Relaxed structures: Ru4GeSi3

A uniaxial stress strained Ru4GeSi3 along [0001]. Positive strain is tensile. Indices refer to the conventional cell of the ordered crystal (R3). On the cubic axes of the simpler crystal in which Si and Ge aren't told apart, [0001] is of the type <111>. The atoms and the rest of the lattice relaxed, so that the only stress is the imposed one.

Ru4GeSi3 (R3), -1.5% uniaxial strain along [0001], relaxed in PBE (VASP):
{"group": "R3", "cell": {"a": 6.749, "c": 8.223}, "sites": [["Ge", "3a", 0, 0, 0.3393], ["Ru", "3a", 0, 0, 0.6336], ["Ru", "9b", 0.0033, 0.7509, 0.122], ["Si", "9b", 0.111, 0.3934, 0.5537]]}

Ru4GeSi3 (R3), -0.75% uniaxial strain along [0001], relaxed in PBE (VASP):
{"group": "R3", "cell": {"a": 6.736, "c": 8.286}, "sites": [["Ge", "3a", 0, 0, 0.6608], ["Ru", "3a", 0, 0, 0.3675], ["Ru", "9b", 0.0839, 0.6696, 0.5447], ["Si", "9b", 0.0512, 0.2731, 0.1125]]}

Ru4GeSi3 (R3), +0.75% uniaxial strain along [0001], relaxed in PBE (VASP):
{"group": "R3", "cell": {"a": 6.712, "c": 8.411}, "sites": [["Ge", "3a", 0, 0, 0.661], ["Ru", "3a", 0, 0, 0.3696], ["Ru", "9b", 0.0833, 0.6688, 0.5447], ["Si", "9b", 0.0515, 0.2726, 0.1118]]}

Ru4GeSi3 (R3), +1.5% uniaxial strain along [0001], relaxed in PBE (VASP):
{"group": "R3", "cell": {"a": 6.701, "c": 8.473}, "sites": [["Ge", "3a", 0, 0, 0.6612], ["Ru", "3a", 0, 0, 0.3706], ["Ru", "9b", 0.083, 0.6684, 0.5446], ["Si", "9b", 0.0516, 0.2724, 0.1115]]}

Ru4GeSi3 (R3), +1.5% uniaxial strain along [0001], other dimensions held, relaxed in PBE (VASP):
{"group": "R3", "cell": {"a": 6.724, "c": 8.473}, "sites": [["Ge", "3a", 0, 0, 0.6614], ["Ru", "3a", 0, 0, 0.371], ["Ru", "9b", 0.0825, 0.6674, 0.5444], ["Si", "9b", 0.052, 0.2728, 0.1115]]}
